Computed properties of Zr6Si2Al (P-62m)

This crystal was modelled from Zr6Ga2Al (P-62m) by replacing Ga by Si.

Structure relaxed by r2SCAN in our DFT code. Relaxed separately: PBEsol (our DFT code).

Computing times, on virtual CPUs of a shared AMD EPYC server
Method | k-points | One run
r2SCAN (our DFT code) | 5×5×8 | 44 s on 1 CPU
PBEsol (our DFT code) | 5×5×8 | 24 s on 1 CPU
SCAN (VASP) | 5×5×8 | not given
r2SCAN-L (VASP) | 5×5×8 | not given
HSE06 (our DFT code) | 5×5×8 | 56 s on 4 CPUs
One run is the wall time to compute the 9-atom cell from scratch, at fixed geometry with those k-points, plus any analysis of its bands, orbitals and charges, which differs between methods.

The resistivity is only the part that phonons cause in a perfect, ordered crystal, by the Boltzmann equation with harmonic phonons and no thermal expansion. In tests, half of 74 compounds measured 1.1 to 2 times r2SCAN's value, or 1.2 to 2.1 times PBEsol's, in part from their defects. A quarter measured more, carbides often several times as much, and a few about a third less than was computed. With a mean free path under about 3 nm a real metal's resistivity begins to saturate. That is left out, and may be why PBEsol puts titanium's and vanadium's about 25% high. Vanadium's is 60% high in r2SCAN, which makes its coupling too strong. The mean over directions is the inverse of the mean conductivity, and is near a polycrystal's value.

The crystal is hexagonal (P-62m). Its primitive cell in extended XYZ format, in Å:
9
Lattice="7.4482 0 0 -3.7241 6.4504 0 0 0 3.809" pbc="T T T"
Al 0 0 1.904
Si 3.724 2.15 0
Si 0 4.3 0
Zr -2.741 4.747 0
Zr 5.482 0 0
Zr 0.983 1.703 0
Zr -1.519 2.631 1.904
Zr 3.038 0 1.904
Zr 2.205 3.82 1.904

Property | Method and value
Formation energy (eV/atom) | r2SCAN gives −0.588, PBEsol gives −0.575
Volume per atom (Å³) | r2SCAN gives 20.33, PBEsol gives 19.70
Resistivity from phonons at 300 K (mean over directions), in μΩ cm | r2SCAN gives 102, PBEsol gives 107
Bulk modulus (GPa) | PBEsol gives 121

It has no band gap in r2SCAN, and the states at the Fermi level are mainly Zr d. It has none in HSE06 either.

At 0 K, r2SCAN finds no imaginary vibration in a supercell of 144 atoms.